Relaxed structures: SrCu2Al3

In SrCu2Al3, one Al atom in 12 (7-fold site) was replaced by Si, Ga or Sn. All runs used one cell of 24 atoms, in which the atoms and the lattice relaxed.

SrCu2Al3 (Cmcm), relaxed in HSE06:
{"group": "Cmcm", "cell": {"a": 10.535, "b": 8.177, "c": 5.185}, "sites": [["Al", "4c", 0, 0.431, 0.25], ["Al", "8g", 0.1968, 0.2273, 0.25], ["Cu", "8e", 0.2033, 0.5, 0], ["Sr", "4c", 0, 0.1615, 0.75]]}

SrCu2Al3 (Cmcm), relaxed in HSEsol:
{"group": "Cmcm", "cell": {"a": 10.441, "b": 8.088, "c": 5.141}, "sites": [["Al", "4c", 0, 0.4318, 0.25], ["Al", "8g", 0.1968, 0.2266, 0.25], ["Cu", "8e", 0.2028, 0.5, 0], ["Sr", "4c", 0, 0.1605, 0.75]]}

Si substituting for Al (7-fold site) in SrCu2Al3 (Cmcm), 1 in 12, relaxed in r2SCAN:
24
Lattice="-0.041 8.1002 0 5.2657 -4.0765 -5.1123 -5.2247 -4.0237 -5.1123" pbc="T T T"
Sr -0.005 -6.806 -8.946
Al 0.018 -3.491 -8.946
Cu -2.134 -4.071 -7.686
Cu 2.143 -4.052 -7.663
Al 0.03 -4.608 -6.392
Al -3.164 -2.197 -6.402
Al 3.192 -2.225 -6.389
Al 2.061 1.827 -6.379
Al -2.074 1.852 -6.392
Sr 0.033 -1.288 -6.348
Cu -2.102 -4.035 -5.124
Cu 2.164 -4.048 -5.099
Cu -3.122 0.025 -5.117
Cu 3.091 -0.048 -5.095
Si 2.077 -1.879 -3.834
Al -2.106 -1.836 -3.834
Sr -0.001 1.285 -3.834
Al -3.185 2.236 -3.834
Al 3.18 2.194 -3.834
Al -0.016 4.642 -3.834
Cu 2.123 4.052 -2.569
Cu -2.143 4.066 -2.544
Al -0.011 3.493 -1.276
Sr -0.008 6.812 -1.321

Si substituting for Al (7-fold site) in SrCu2Al3 (Cmcm), 1 in 12, relaxed in PBEsol:
24
Lattice="-0.0386 8.071 0 5.2167 -4.0605 -5.0895 -5.1781 -4.0105 -5.0895" pbc="T T T"
Sr -0.003 -6.779 -8.907
Al 0.015 -3.497 -8.907
Cu -2.128 -4.06 -7.651
Cu 2.132 -4.037 -7.63
Al 0.028 -4.571 -6.363
Al -3.151 -2.199 -6.374
Al 3.179 -2.226 -6.361
Al -2.037 1.835 -6.363
Al 2.028 1.812 -6.35
Sr 0.033 -1.287 -6.317
Cu -2.093 -4.02 -5.101
Cu 2.152 -4.033 -5.077
Cu -3.085 0.024 -5.094
Cu 3.05 -0.05 -5.072
Si 2.054 -1.867 -3.817
Al -2.076 -1.821 -3.817
Sr -0.002 1.287 -3.817
Al -3.173 2.237 -3.817
Al 3.165 2.195 -3.817
Al -0.015 4.614 -3.817
Cu 2.113 4.038 -2.557
Cu -2.131 4.051 -2.534
Al -0.011 3.5 -1.271
Sr -0.005 6.784 -1.317

Si substituting for Al (7-fold site) in SrCu2Al3 (Cmcm), 1 in 12, relaxed in HSE06:
24
Lattice="-0.0479 8.197 0 5.2734 -4.1297 -5.1352 -5.2255 -4.0673 -5.1352" pbc="T T T"
Sr 0.001 -6.875 -8.987
Al 0.021 -3.542 -8.987
Cu -2.157 -4.117 -7.719
Cu 2.174 -4.101 -7.698
Al 0.035 -4.655 -6.422
Al -3.176 -2.216 -6.43
Al 3.203 -2.246 -6.413
Sr 0.034 -1.319 -6.369
Al -2.071 1.884 -6.426
Al 2.049 1.851 -6.408
Cu -2.123 -4.081 -5.147
Cu -3.1 0.029 -5.14
Cu 3.069 -0.049 -5.119
Cu 2.149 4.093 -5.124
Al -2.103 -1.863 -3.851
Si 2.084 -1.921 -3.851
Sr -0.009 1.326 -3.851
Al 3.193 2.209 -3.851
Al -3.208 2.263 -3.851
Al -0.017 4.702 -3.851
Cu -2.17 4.116 -2.556
Cu 2.149 4.093 -2.579
Al -0.013 3.542 -1.281
Sr -0.014 6.878 -1.334

Si substituting for Al (7-fold site) in SrCu2Al3 (Cmcm), 1 in 12, relaxed in HSEsol:
24
Lattice="-0.0438 8.1042 0 5.2238 -4.0806 -5.0934 -5.18 -4.0236 -5.0934" pbc="T T T"
Sr -0.001 -6.804 -8.914
Al 0.019 -3.509 -8.914
Cu -2.134 -4.073 -7.657
Cu 2.146 -4.053 -7.635
Al 0.032 -4.596 -6.369
Al -3.148 -2.197 -6.378
Al 3.174 -2.225 -6.361
Al 2.032 1.826 -6.355
Al -2.049 1.855 -6.373
Sr 0.033 -1.296 -6.317
Cu 2.167 -4.055 -5.081
Cu -2.098 -4.035 -5.105
Cu -3.078 0.028 -5.098
Cu 3.046 -0.049 -5.076
Si 2.063 -1.891 -3.82
Al -2.086 -1.838 -3.82
Sr -0.006 1.299 -3.82
Al -3.177 2.242 -3.82
Al 3.165 2.192 -3.82
Al -0.016 4.641 -3.82
Cu 2.123 4.049 -2.559
Cu -2.142 4.069 -2.535
Al -0.012 3.508 -1.271
Sr -0.011 6.808 -1.323

Ga substituting for Al (7-fold site) in SrCu2Al3 (Cmcm), 1 in 12, relaxed in r2SCAN:
24
Lattice="-0.0063 8.0984 0 5.2534 -4.0532 -5.1468 -5.247 -4.0452 -5.1468" pbc="T T T"
Sr -0.03 -6.801 -9.007
Al 0.007 -3.488 -9.007
Cu -2.111 -4.046 -7.719
Cu 2.127 -4.05 -7.72
Al 0.007 -4.611 -6.433
Al -3.174 -2.213 -6.434
Al 3.179 -2.215 -6.434
Sr 0.01 -1.294 -6.42
Al -2.075 1.839 -6.433
Al 2.073 1.833 -6.433
Cu -2.115 -4.049 -5.148
Cu -3.126 0.004 -5.147
Cu 3.136 -0.001 -5.148
Cu 2.124 4.04 -5.149
Al -2.091 -1.845 -3.86
Ga 2.032 -1.818 -3.86
Sr 0.006 1.29 -3.86
Al -3.176 2.217 -3.86
Al 3.183 2.211 -3.86
Al 0.006 4.615 -3.86
Cu -2.121 4.05 -2.572
Cu 2.124 4.04 -2.571
Al 0 3.487 -1.287
Sr 0.004 6.805 -1.301

Ga substituting for Al (7-fold site) in SrCu2Al3 (Cmcm), 1 in 12, relaxed in PBEsol:
24
Lattice="-0.0078 8.0751 0 5.2054 -4.0426 -5.1215 -5.1976 -4.0326 -5.1215" pbc="T T T"
Sr -0.025 -6.781 -8.963
Al 0.007 -3.498 -8.963
Cu -2.104 -4.036 -7.682
Cu 2.119 -4.038 -7.682
Al 0.008 -4.578 -6.401
Al -3.159 -2.214 -6.403
Al 3.163 -2.216 -6.401
Sr 0.011 -1.292 -6.387
Al -2.042 1.826 -6.403
Al 2.038 1.818 -6.401
Cu -2.105 -4.036 -5.123
Cu -3.086 0.004 -5.122
Cu 3.093 -0.003 -5.121
Cu 2.115 4.028 -5.124
Al -2.057 -1.831 -3.841
Ga 2.004 -1.809 -3.841
Sr 0.004 1.291 -3.841
Al -3.163 2.22 -3.841
Al 3.168 2.212 -3.841
Al 0.006 4.586 -3.841
Cu -2.113 4.039 -2.559
Cu 2.115 4.028 -2.559
Al 0 3.497 -1.281
Sr 0.003 6.783 -1.295

Ga substituting for Al (7-fold site) in SrCu2Al3 (Cmcm), 1 in 12, relaxed in HSE06:
24
Lattice="-0.0033 8.1844 0 5.2588 -4.0943 -5.1803 -5.2555 -4.0901 -5.1803" pbc="T T T"
Sr -0.027 -6.858 -9.066
Al 0.006 -3.53 -9.066
Cu -2.134 -4.089 -7.769
Cu 2.148 -4.092 -7.77
Al 0.005 -4.655 -6.475
Al -3.189 -2.232 -6.475
Al 3.192 -2.231 -6.476
Sr 0.007 -1.325 -6.463
Al -2.067 1.863 -6.474
Al 2.066 1.859 -6.476
Cu -2.139 -4.092 -5.181
Cu -3.111 0.003 -5.18
Cu 3.121 0.001 -5.182
Cu 2.147 4.084 -5.184
Al -2.084 -1.87 -3.885
Ga 2.03 -1.845 -3.885
Sr 0.006 1.322 -3.885
Al -3.191 2.235 -3.885
Al 3.196 2.23 -3.885
Al 0.006 4.657 -3.885
Cu -2.142 4.092 -2.589
Cu 2.147 4.084 -2.586
Al 0.002 3.53 -1.295
Sr 0.004 6.86 -1.307

Ga substituting for Al (7-fold site) in SrCu2Al3 (Cmcm), 1 in 12, relaxed in HSEsol:
24
Lattice="-0.0117 8.0931 0 5.2161 -4.0541 -5.1344 -5.2044 -4.039 -5.1344" pbc="T T T"
Sr -0.022 -6.792 -8.985
Al 0.009 -3.497 -8.985
Cu -2.109 -4.044 -7.702
Cu 2.126 -4.048 -7.702
Al 0.01 -4.598 -6.418
Al -3.158 -2.21 -6.419
Al 3.162 -2.213 -6.416
Sr 0.013 -1.3 -6.402
Al -2.054 1.841 -6.42
Al 2.046 1.829 -6.417
Cu -2.108 -4.043 -5.136
Cu -3.09 0.006 -5.135
Cu 3.096 -0.005 -5.134
Cu 2.118 4.036 -5.137
Al -2.065 -1.841 -3.851
Ga 2.021 -1.829 -3.851
Sr 0.001 1.301 -3.851
Al -3.164 2.219 -3.851
Al 3.168 2.209 -3.851
Al 0.003 4.605 -3.851
Cu -2.119 4.05 -2.565
Cu 2.118 4.036 -2.565
Al -0.002 3.495 -1.283
Sr 0.001 6.793 -1.299

Sn substituting for Al (7-fold site) in SrCu2Al3 (Cmcm), 1 in 12, relaxed in r2SCAN:
24
Lattice="0.0062 8.1802 0 5.2834 -4.086 -5.1647 -5.2897 -4.0942 -5.1647" pbc="T T T"
Sr -0.047 -6.857 -9.038
Al 0.031 -3.516 -9.038
Cu 2.157 -4.095 -7.75
Cu -2.051 -4.008 -7.7
Al 0.012 -4.67 -6.456
Al 3.214 -2.233 -6.494
Sr -0.038 -1.318 -6.486
Al 2.082 1.854 -6.473
Al -3.208 -2.24 -6.439
Al -2.07 1.853 -6.418
Cu -3.126 -0.008 -5.162
Cu 3.239 0.086 -5.212
Cu -2.151 4.079 -5.162
Cu 2.145 4.063 -5.185
Al -2.132 -1.891 -3.874
Sn 1.951 -1.744 -3.874
Sr 0.028 1.282 -3.874
Al -3.19 2.228 -3.874
Al 3.216 2.252 -3.874
Al -0.039 4.55 -3.874
Cu -2.151 4.079 -2.585
Cu 2.145 4.063 -2.562
Al 0.018 3.51 -1.291
Sr -0.032 6.862 -1.261

Sn substituting for Al (7-fold site) in SrCu2Al3 (Cmcm), 1 in 12, relaxed in PBEsol:
24
Lattice="0.0026 8.1488 0 5.2364 -4.0726 -5.1393 -5.239 -4.0762 -5.1393" pbc="T T T"
Sr -0.043 -6.825 -8.994
Al 0.034 -3.518 -8.994
Cu 2.151 -4.081 -7.712
Cu -2.042 -3.995 -7.665
Al 3.198 -2.233 -6.458
Sr -0.037 -1.316 -6.459
Al 0.015 -4.633 -6.426
Al -3.194 -2.24 -6.407
Al -2.038 1.84 -6.39
Al 2.045 1.836 -6.441
Cu 3.197 0.081 -5.183
Cu 2.135 4.051 -5.158
Cu -3.085 -0.008 -5.136
Cu -2.141 4.065 -5.137
Al -2.09 -1.875 -3.854
Sn 1.913 -1.73 -3.854
Sr 0.022 1.278 -3.854
Al -3.173 2.229 -3.854
Al 3.193 2.249 -3.854
Al -0.037 4.51 -3.854
Cu -2.141 4.065 -2.572
Cu 2.135 4.051 -2.551
Al 0.018 3.515 -1.283
Sr -0.034 6.833 -1.25

Sn substituting for Al (7-fold site) in SrCu2Al3 (Cmcm), 1 in 12, relaxed in HSE06:
24
Lattice="0.0013 8.2727 0 5.2899 -4.1354 -5.1892 -5.2913 -4.1373 -5.1892" pbc="T T T"
Sr -0.043 -6.92 -9.081
Al 0.034 -3.56 -9.081
Cu 2.187 -4.143 -7.786
Cu -2.075 -4.053 -7.739
Al 0.014 -4.718 -6.488
Al -3.22 -2.258 -6.469
Al 3.225 -2.252 -6.523
Sr -0.036 -1.348 -6.517
Al 2.071 1.879 -6.504
Al -2.065 1.883 -6.45
Cu -3.103 -0.008 -5.187
Cu 3.217 0.084 -5.234
Cu -2.18 4.128 -5.186
Cu 2.17 4.111 -5.208
Al -2.124 -1.917 -3.892
Sn 1.95 -1.78 -3.892
Sr 0.029 1.308 -3.892
Al -3.203 2.249 -3.892
Al 3.226 2.271 -3.892
Al -0.043 4.6 -3.892
Cu -2.18 4.128 -2.598
Cu 2.17 4.111 -2.576
Al 0.015 3.554 -1.296
Sr -0.035 6.924 -1.267

Sn substituting for Al (7-fold site) in SrCu2Al3 (Cmcm), 1 in 12, relaxed in HSEsol:
24
Lattice="0.0015 8.1771 0 5.239 -4.0875 -5.1461 -5.2406 -4.0896 -5.1461" pbc="T T T"
Sr -0.042 -6.848 -9.006
Al 0.033 -3.526 -9.006
Cu 2.159 -4.094 -7.721
Cu -2.056 -4.012 -7.677
Al 3.195 -2.232 -6.467
Sr -0.034 -1.323 -6.462
Al 0.014 -4.655 -6.436
Al -3.19 -2.238 -6.417
Al -2.044 1.856 -6.399
Al 2.051 1.852 -6.448
Cu 3.185 0.077 -5.188
Cu 2.144 4.065 -5.164
Cu -3.08 -0.006 -5.144
Cu -2.149 4.082 -5.144
Al -2.103 -1.889 -3.86
Sn 1.931 -1.758 -3.86
Sr 0.027 1.285 -3.86
Al -3.173 2.231 -3.86
Al 3.195 2.248 -3.86
Al -0.04 4.54 -3.86
Cu -2.149 4.082 -2.575
Cu 2.144 4.065 -2.555
Al 0.016 3.522 -1.284
Sr -0.033 6.854 -1.257
